Crystal record: BaNiPO6 (P312)

BaNiPO6 was built from BaPtBiO6 (P312) by replacing Pt by Ni, then replacing Bi by P.

How was it computed?
r2SCAN: meta-GGA DFT (our DFT code), gave the structure
HSE06: hybrid DFT (our DFT code), relaxed for itself
PBEsol: plane-wave DFT (our DFT code), relaxed for itself

Computing times, on virtual CPUs of a shared AMD EPYC server
Method | k-points | One run
r2SCAN (our DFT code) | 7×7×5 | 72 s on 1 CPU
PBEsol (our DFT code) | 7×7×5 | 53 s on 1 CPU
r2SCAN+rVV10 (our DFT code) | 7×7×5 | 58 s on 1 CPU
r2SCAN-L (VASP) | 7×7×5 | not given
HISS (our DFT code) | 7×7×5 | 99 s on 6 CPUs
HSE06 (our DFT code) | 7×7×5 | 1.7 min on 6 CPUs
RPA@r2SCAN (VASP) | n/a | not given
One run is the wall time to compute the 9-atom cell from scratch, at fixed geometry with those k-points, plus any analysis of its bands, orbitals and charges, which differs between methods. The RPA's time for a cell covers about twenty starts of its program, on the primitive cell and several k-meshes, which count as one run.

The formation energy's elemental references include orthorhombic P. HSE06 tends to make a metal's bands too wide and its moments too large, so a GGA is often nearer to measurement. The spins were started parallel, and another order may lie lower.

What does the calculation predict?
Property | r2SCAN | HSE06 | PBEsol
Formation energy (eV/atom) | −1.870 | −1.657 | −1.804
Spin moment per atom (μB) | 0.11 | 0.11 | 0.10
Volume per atom (Å³) | 12.55 | 12.44 | 12.45
Bulk modulus (GPa) | n/a | n/a | 120

It has no band gap in r2SCAN, and the states at the Fermi level are mainly O p and Ni d. It has none in HISS or HSE06 either. The machine-learned potential PET-OMat-S disagrees on the bulk modulus, giving 79 GPa.

What is known of its stability?
At 0 K, r2SCAN finds no imaginary vibration at the zone centre. The RPA's numerical error is about 5 meV per atom in a crystal with a clear gap and 15 in one without, or at times three times that, so it doesn't resolve smaller differences. Its formation energies count from magnetic elements whose own energies can be 0.1 to 0.2 eV per atom off. In RPA@r2SCAN (VASP), at the r2SCAN geometry, this crystal's formation energy from the elements is −1.762 eV/atom.

Where are the atoms?
The crystal is trigonal (P312). Its primitive cell in JSON:
{"lattice_angstrom": [[2.3653, 0.0, 4.0967], [2.3653, 0.0, -4.0967], [0.0, 5.8279, 0.0]], "species": ["O", "O", "O", "O", "O", "O", "Ba", "Ni", "P"], "fractional": [[0.3726, 0.9754, 0.6694], [0.0246, 0.3972, 0.6694], [0.6028, 0.6274, 0.6694], [0.0246, 0.6274, 0.3306], [0.6028, 0.9754, 0.3306], [0.3726, 0.3972, 0.3306], [0.0, 0.0, 0.0], [0.6667, 0.3333, 0.5], [0.3333, 0.6667, 0.5]]}